Computed properties of YPd3Ge (P4mm)

The starting structure is that of LaPt3Si (P4mm), with La replaced by Y and Pt replaced by Pd and Si replaced by Ge.

How was it computed?
Structure relaxed by PBEsol in the program VASP. Relaxed separately: the machine-learned potential PET-MAD-S 1.6, r2SCAN (VASP) and PBE (GPAW).

Computing times, on virtual CPUs of a shared server
Method | k-points | One run
PBEsol (VASP) | 10×10×7 | not given
PBE (GPAW) | 10×10×7 | 2.1 min on 2 CPUs
r2SCAN (VASP) | 10×10×7 | not given
PET-MAD-S 1.6 | n/a | under 1 s on 1 CPU
One run is the wall time to compute the 5-atom cell from scratch, at fixed geometry with those k-points, plus any analysis of its bands, orbitals and charges, which differs between methods.

The density of states is a broadened average over interpolated bands, and can be 20% or more from the value at the Fermi level itself.

What does the calculation predict?
Property | Method and value
Formation energy (eV/atom) | PBEsol gives −0.770, PET-MAD-S 1.6 gives −0.792, r2SCAN gives −0.794, PBE gives −0.751
Volume per atom (Å³) | PBEsol gives 17.79, PET-MAD-S 1.6 gives 18.47, r2SCAN gives 18.24, PBE gives 18.61
Bulk modulus (GPa) | PBEsol gives 128, PET-MAD-S 1.6 gives 116
Density of states at E_F (states/eV per atom) | PBEsol gives 0.54, r2SCAN gives 0.53, PBE gives 0.56
Shear modulus (GPa) | PBEsol gives 48, PET-MAD-S 1.6 gives 38
Highest phonon at Γ (cm⁻¹) | PBEsol gives 296, PET-MAD-S 1.6 gives 285

It has no band gap in PBEsol.

What is known of its stability?
At 0 K, PBEsol finds no imaginary vibration at the zone centre.

Where are the atoms?
data_YPd3Ge
_symmetry_space_group_name_H-M 'P4mm'
_symmetry_Int_Tables_number 99
_cell_length_a 3.995
_cell_length_b 3.995
_cell_length_c 5.574
_cell_angle_alpha 90
_cell_angle_beta 90
_cell_angle_gamma 90
loop_
_atom_site_label
_atom_site_fract_x
_atom_site_fract_y
_atom_site_fract_z
Ge1 0 0 0.9603
Y1 0.5 0.5 0.6854
Pd1 0 0.5 0.2121
Pd2 0 0 0.5383